Relaxed structures: NbW3Se6Te2

A uniaxial stress strained NbW3Se6Te2 along [1-100]. Positive strain is tensile. Indices refer to the conventional cell of the ordered crystal (P-6m2). The atoms and the rest of the lattice relaxed, so that the only stress is the imposed one.

NbW3Se6Te2 (P-6m2), -1.6% uniaxial strain along [1-100], relaxed in r2SCAN+D3(BJ) (VASP):
{"group": "Amm2", "cell": {"a": 27.021, "b": 3.39, "c": 5.715}, "sites": [["Nb", "2a", 0, 0, 0.9971], ["Se", "4c", 0.1985, 0, 0.9971], ["Se", "4c", 0.3206, 0, 0.9971], ["Se", "4c", 0.439, 0, 0.3366], ["Te", "4c", 0.0738, 0, 0.3375], ["W", "2b", 0.5, 0, 0.0016], ["W", "4c", 0.2595, 0, 0.3322]]}

NbW3Se6Te2 (P-6m2), -1.6% uniaxial strain along [1-100], relaxed in rev-vdW-DF2 (VASP):
{"group": "Amm2", "cell": {"a": 27.075, "b": 3.382, "c": 5.713}, "sites": [["Nb", "2a", 0, 0, 0.9986], ["Se", "4c", 0.1977, 0, 0.9974], ["Se", "4c", 0.3213, 0, 0.9974], ["Se", "4c", 0.4382, 0, 0.3362], ["Te", "4c", 0.0748, 0, 0.3366], ["W", "2b", 0.5, 0, 0.0011], ["W", "4c", 0.2595, 0, 0.3325]]}

NbW3Se6Te2 (P-6m2), -0.8% uniaxial strain along [1-100], relaxed in r2SCAN+D3(BJ) (VASP):
{"group": "Amm2", "cell": {"a": 27.0, "b": 3.377, "c": 5.762}, "sites": [["Nb", "2a", 0, 0, 0.9975], ["Se", "4c", 0.1985, 0, 0.9981], ["Se", "4c", 0.3206, 0, 0.9981], ["Se", "4c", 0.439, 0, 0.3353], ["Te", "4c", 0.0737, 0, 0.3367], ["W", "2b", 0.5, 0, 0.001], ["W", "4c", 0.2596, 0, 0.3324]]}

NbW3Se6Te2 (P-6m2), -0.8% uniaxial strain along [1-100], relaxed in rev-vdW-DF2 (VASP):
{"group": "Amm2", "cell": {"a": 27.068, "b": 3.363, "c": 5.759}, "sites": [["Nb", "2a", 0, 0, 0.9993], ["Se", "4c", 0.1978, 0, 0.9988], ["Se", "4c", 0.3214, 0, 0.9988], ["Se", "4c", 0.4382, 0, 0.3345], ["Te", "4c", 0.0749, 0, 0.335], ["W", "2b", 0.5, 0, 0.0004], ["W", "4c", 0.2596, 0, 0.333]]}

NbW3Se6Te2 (P-6m2), +0.8% uniaxial strain along [1-100], relaxed in r2SCAN+D3(BJ) (VASP):
{"group": "Amm2", "cell": {"a": 26.966, "b": 3.341, "c": 5.855}, "sites": [["Nb", "2a", 0, 0, 0.9977], ["Se", "4c", 0.1985, 0, 0.9988], ["Se", "4c", 0.3205, 0, 0.9988], ["Se", "4c", 0.439, 0, 0.6679], ["Te", "4c", 0.0736, 0, 0.669], ["W", "2b", 0.5, 0, 0.0006], ["W", "4c", 0.2595, 0, 0.6662]]}

NbW3Se6Te2 (P-6m2), +0.8% uniaxial strain along [1-100], relaxed in rev-vdW-DF2 (VASP):
{"group": "Amm2", "cell": {"a": 27.003, "b": 3.342, "c": 5.852}, "sites": [["Nb", "2a", 0, 0, 0.9987], ["Se", "4c", 0.1978, 0, 0.9989], ["Se", "4c", 0.3212, 0, 0.9989], ["Se", "4c", 0.4383, 0, 0.6678], ["Te", "4c", 0.0746, 0, 0.6686], ["W", "2b", 0.5, 0, 0.0005], ["W", "4c", 0.2595, 0, 0.6662]]}

NbW3Se6Te2 (P-6m2), +1.6% uniaxial strain along [1-100], relaxed in r2SCAN+D3(BJ) (VASP):
{"group": "Amm2", "cell": {"a": 26.928, "b": 3.331, "c": 5.901}, "sites": [["Nb", "2a", 0, 0, 0.9979], ["Se", "4c", 0.1985, 0, 0.9979], ["Se", "4c", 0.3204, 0, 0.9979], ["Se", "4c", 0.4391, 0, 0.6687], ["Te", "4c", 0.0734, 0, 0.6704], ["W", "2b", 0.5, 0, 0.0007], ["W", "4c", 0.2594, 0, 0.6659]]}

NbW3Se6Te2 (P-6m2), +1.6% uniaxial strain along [1-100], relaxed in rev-vdW-DF2 (VASP):
{"group": "Amm2", "cell": {"a": 26.954, "b": 3.334, "c": 5.898}, "sites": [["Nb", "2a", 0, 0, 0.9979], ["Se", "4c", 0.1977, 0, 0.9982], ["Se", "4c", 0.3211, 0, 0.9982], ["Se", "4c", 0.4383, 0, 0.6682], ["Te", "4c", 0.0743, 0, 0.6702], ["W", "2b", 0.5, 0, 0.0002], ["W", "4c", 0.2595, 0, 0.6662]]}

NbW3Se6Te2 (P-6m2), +1.6% uniaxial strain along [1-100], other dimensions held, relaxed in r2SCAN+D3(BJ) (VASP):
{"group": "Amm2", "cell": {"a": 26.993, "b": 3.353, "c": 5.901}, "sites": [["Nb", "2a", 0, 0, 0.9982], ["Se", "4c", 0.1987, 0, 0.9987], ["Se", "4c", 0.32, 0, 0.9987], ["Se", "4c", 0.4393, 0, 0.6679], ["Te", "4c", 0.073, 0, 0.6692], ["W", "2b", 0.5, 0, 0.0003], ["W", "4c", 0.2594, 0, 0.6663]]}

NbW3Se6Te2 (P-6m2), +1.6% uniaxial strain along [1-100], other dimensions held, relaxed in rev-vdW-DF2 (VASP):
{"group": "Amm2", "cell": {"a": 27.044, "b": 3.352, "c": 5.898}, "sites": [["Nb", "2a", 0, 0, 0.998], ["Se", "4c", 0.198, 0, 0.9987], ["Se", "4c", 0.3208, 0, 0.9987], ["Se", "4c", 0.4386, 0, 0.6677], ["Te", "4c", 0.074, 0, 0.6695], ["W", "2b", 0.5, 0, 0.0001], ["W", "4c", 0.2594, 0, 0.6663]]}
